Relaxed structures: PbGeC2

One point defect at a time was put into PbGeC2: C vacancy; Pb vacancy; H interstitial. The perfect cell has 32 atoms. Its lattice was held, and the atoms relaxed.

A neutral C vacancy in PbGeC2 (P-4m2), 32-atom cell, relaxed in PBEsol (Quantum ESPRESSO):
{"group": "Fmm2", "cell": {"a": 13.776, "b": 13.776, "c": 9.925}, "sites": [["C", "4a", 0, 0, 0.7668], ["C", "8b", 0.25, 0.25, 0.271], ["C", "8c", 0, 0.2414, 0.767], ["C", "8d", 0.2471, 0, 0.2689], ["C", "16e", 0.1239, 0.1255, 0.4777], ["C", "16e", 0.1243, 0.123, 0.9828], ["Ge", "8c", 0, 0.1215, 0.8754], ["Ge", "8c", 0, 0.135, 0.368], ["Ge", "16e", 0.2497, 0.1247, 0.8763], ["Pb", "8d", 0.1122, 0, 0.1373], ["Pb", "8d", 0.1261, 0, 0.6216], ["Pb", "16e", 0.1253, 0.2497, 0.1246]]}

A neutral Pb vacancy in PbGeC2 (P-4m2), 32-atom cell, relaxed in PBEsol (Quantum ESPRESSO):
{"group": "I-42m", "cell": {"a": 9.741, "c": 9.925}, "sites": [["C", "8i", 0.1146, 0.1146, 0.8419], ["C", "8i", 0.1326, 0.1326, 0.3657], ["C", "16j", 0.1232, 0.3723, 0.1444], ["Ge", "16j", 0.0033, 0.2483, 0.2563], ["Pb", "2b", 0, 0, 0.5], ["Pb", "4c", 0, 0.5, 0], ["Pb", "8i", 0.2324, 0.2324, 0.0007]]}

A neutral H interstitial in PbGeC2 (P-4m2), 32-atom cell, spin-polarized, relaxed in PBEsol (Quantum ESPRESSO):
33
Lattice="4.8705 4.9626 4.8705 4.8705 4.9626 -4.8705 -4.8705 4.9626 -4.8705" pbc="T T T"
Ge -0.028 9.841 -9.657
C 1.188 8.804 -8.445
Ge 2.357 9.927 -7.276
Pb -0.007 7.38 -7.203
C 1.176 10.932 -6.012
Pb 2.48 7.377 -4.859
Ge -0.023 4.893 -4.8
Pb -2.465 7.406 -4.818
Ge -0.021 9.86 -4.803
Pb 2.432 12.341 -4.811
Ge 4.897 9.927 -4.736
C 1.202 3.824 -3.58
C 3.635 5.915 -3.567
C -1.254 5.991 -3.618
C 1.227 8.829 -3.606
C 6.066 8.804 -3.567
C 3.633 10.932 -3.555
Ge 2.422 4.893 -2.356
Pb 0.012 7.387 -2.391
Pb 4.824 7.38 -2.372
Ge 7.278 9.841 -2.351
Ge 2.424 9.86 -2.358
H -0.268 4.677 -2.111
C -0.967 4.159 -1.412
C 8.521 8.802 -1.159
C 3.638 3.854 -1.144
C 1.239 5.991 -1.125
C 3.636 8.817 -1.147
C 1.205 10.884 -1.118
C 6.059 10.878 -1.143
Pb 2.439 7.406 0.086
C 3.609 5.922 1.287
Pb 4.869 7.291 2.494
